Ta3TiC2Pb2 (P3m1)

This crystal was built from Nb3TiC2Ge2 (P3m1) by replacing Nb by Ta, then replacing Ge by Pb.

Method
The geometry is from r2SCAN (our DFT code, 500 eV cutoff) under symmetry constraints. Single-point runs followed with RPA@r2SCAN (VASP). Values from the hybrid HSE06 (our DFT code) and PBEsol (our DFT code) follow a separate relaxation.

Computing times, on virtual CPUs of a shared AMD EPYC server
Method | k-points | One run
r2SCAN (our DFT code) | 13×13×3 | 64 s on 1 CPU
PBEsol (our DFT code) | 13×13×3 | 37 s on 1 CPU
rMS-RPBEl (VASP) | 13×13×3 | not given
r2SCAN+SOC (our DFT code) | 13×13×3 | 2.3 min on 2 CPUs
HSE06 (our DFT code) | 11×11×3 | 55 s on 6 CPUs
HSEsol (our DFT code) | 11×11×3 | 1.9 min on 6 CPUs
RPA@r2SCAN (VASP) | n/a | not given
PBEsol+DMFT (w2dynamics) | 12×12×2 | not given
One run is the wall time to compute the 8-atom cell from scratch, at fixed geometry with those k-points, plus any analysis of its bands, orbitals and charges, which differs between methods. The RPA's time for a cell covers about twenty starts of its program, on the primitive cell and several k-meshes, which count as one run. DMFT's k-points and times are for primitive cells, which can have fewer atoms, and one run covers its bands and all the iterations of its loop.

The formation energy's elemental references include diamond-cubic C. The RPA's numerical error is about 5 meV per atom in a crystal with a clear gap and 15 in one without, or at times three times that, so it doesn't resolve smaller differences. HSE06 tends to make a metal's bands too wide and its moments too large, so a GGA is often nearer to measurement. The density of states is a broadened average over interpolated bands, and can be 20% or more from the value at the Fermi level itself.

Structure
The crystal is trigonal (P3m1). Its primitive cell in POSCAR format:
Ta3TiC2Pb2
1.0
3.2848 0 0
-1.6424 2.8447 0
0 0 13.8362
C Ti Pb Ta
2 1 2 3
Direct
0.6667 0.3333 0.4093
0.6667 0.3333 0.9119
0 0 0.9858
0 0 0.661
0.3333 0.6667 0.1566
0 0 0.3292
0.3333 0.6667 0.4895
0.3333 0.6667 0.8338

Stability
At 0 K, PBEsol finds no imaginary vibration at the zone centre.

Properties
Property | r2SCAN | HSE06 | PBEsol | RPA@r2SCAN
Formation energy (eV/atom) | −0.382 | −0.403 | −0.370 | −0.376
Volume per atom (Å³) | 16.16 | 16.00 | 15.83 | n/a
Bulk modulus (GPa) | 150 | 158 | 159 | n/a
Density of states at E_F (states/eV per atom) | 0.43 | 0.33 | 0.44 | n/a
Shear modulus (GPa) | 73 | 86 | 80 | n/a
Debye temperature from elasticity (K) | 309 | 334 | 322 | n/a

It has no band gap in r2SCAN, and the states at the Fermi level are mainly Ta d and Ti d. It has none in HSE06 or HSEsol either. Dynamical mean-field theory (PBEsol+DMFT in w2dynamics; U = 3.7 eV and J = 0.57 eV on Ti d) describes the paramagnet at 600 K. Such results depend on U and J. The paramagnet is a Fermi liquid. It has a mass enhancement of 1.0 and no large unscreened d moment.